Relaxed structures: MnZn2N3

Films of MnZn2N3 were cut with (100) or (110) faces. Each has the bulk's composition, and bare surfaces. Indices refer to the conventional cell of the ordered crystal (Cmc21). The in-plane lattice was held at the bulk's, and all atoms relaxed.

MnZn2N3 (Cmc21), spin-polarized, not the ground state, relaxed in PBEsol:
{"group": "Cmc2_1", "cell": {"a": 9.416, "b": 5.449, "c": 5.153}, "sites": [["Mn", "4a", 0, 0.3372, 0.0123], ["N", "4a", 0, 0.36, 0.6587], ["N", "8b", 0.1525, 0.1833, 0.1114], ["Zn", "8b", 0.1646, 0.1662, 0.4995]]}

The (100) surface of MnZn2N3 (Cmc21), 9.4 Å film, spin-polarized, not the ground state, relaxed in PBEsol:
24
Lattice="5.1525 0 0 0 5.4489 0 0 0 20.807" pbc="T T F"
N 0.567 1.715 6.591
N 3.143 3.733 6.591
Zn 2.457 1.944 6.786
Zn 5.033 3.505 6.786
N 3.416 0.768 8.035
Mn 0.092 0.888 8.009
Mn 2.668 4.561 8.009
N 0.84 4.681 8.035
N 0.613 1.728 9.464
N 3.189 3.721 9.464
Zn 2.608 1.824 9.645
Zn 0.032 3.625 9.645
Zn 0.032 0.9 11.162
Zn 2.608 4.549 11.162
N 3.189 0.997 11.343
N 0.613 4.452 11.343
Mn 2.668 1.836 12.798
N 0.84 1.956 12.772
N 3.416 3.493 12.772
Mn 0.092 3.613 12.798
Zn 5.033 0.781 14.021
Zn 2.457 4.668 14.021
N 3.143 1.009 14.216
N 0.567 4.44 14.216

The (110) surface of MnZn2N3 (Cmc21), 9.4 Å film, spin-polarized, not the ground state, relaxed in PBEsol:
24
Lattice="5.4394 0 0 0 5.1525 0 0 0 21.1122" pbc="T T F"
N 1.751 0.893 6.603
N 3.483 3.158 6.605
Mn 1.917 2.544 6.692
Zn 3.349 5.036 6.885
Zn 4.586 2.565 8.129
N 0.995 3.202 8.053
Zn 0.87 0.001 8.185
N 4.443 0.593 8.349
Zn 1.84 2.595 9.735
Mn 3.634 0.077 9.819
N 1.983 0.584 9.785
N 3.722 3.411 9.879
N 4.466 0.835 11.233
Mn 4.553 2.654 11.294
N 0.766 3.16 11.327
Zn 0.908 0.018 11.378
N 3.744 3.17 12.763
Zn 1.879 2.577 12.928
Zn 3.601 5.141 12.983
N 1.753 0.626 13.059
Zn 4.838 2.459 14.227
Mn 0.831 5.12 14.421
N 4.705 0.581 14.507
N 0.997 3.47 14.509

The (110) surface of MnZn2N3 (Cmc21), 9.4 Å film, spin-polarized, not the ground state, relaxed in r2SCAN:
24
Lattice="5.4657 0 0 0 5.1753 0 0 0 21.1122" pbc="T T F"
N 1.756 0.891 6.58
N 3.486 3.168 6.584
Mn 1.921 2.546 6.662
Zn 3.371 5.06 6.859
N 1.002 3.209 8.034
Zn 4.61 2.58 8.123
Zn 0.862 5.169 8.17
N 4.458 0.597 8.326
Zn 1.85 2.622 9.734
Mn 3.637 0.086 9.803
N 1.984 0.593 9.769
N 3.743 3.422 9.875
N 4.485 0.835 11.238
Mn 4.59 2.674 11.309
N 0.778 3.181 11.343
Zn 0.912 0.034 11.378
N 3.769 3.184 12.786
Zn 1.899 2.581 12.942
Zn 3.617 5.167 12.989
N 1.76 0.621 13.078
Zn 4.856 2.472 14.253
Mn 0.84 5.134 14.45
N 4.741 0.58 14.528
N 1.005 3.478 14.532
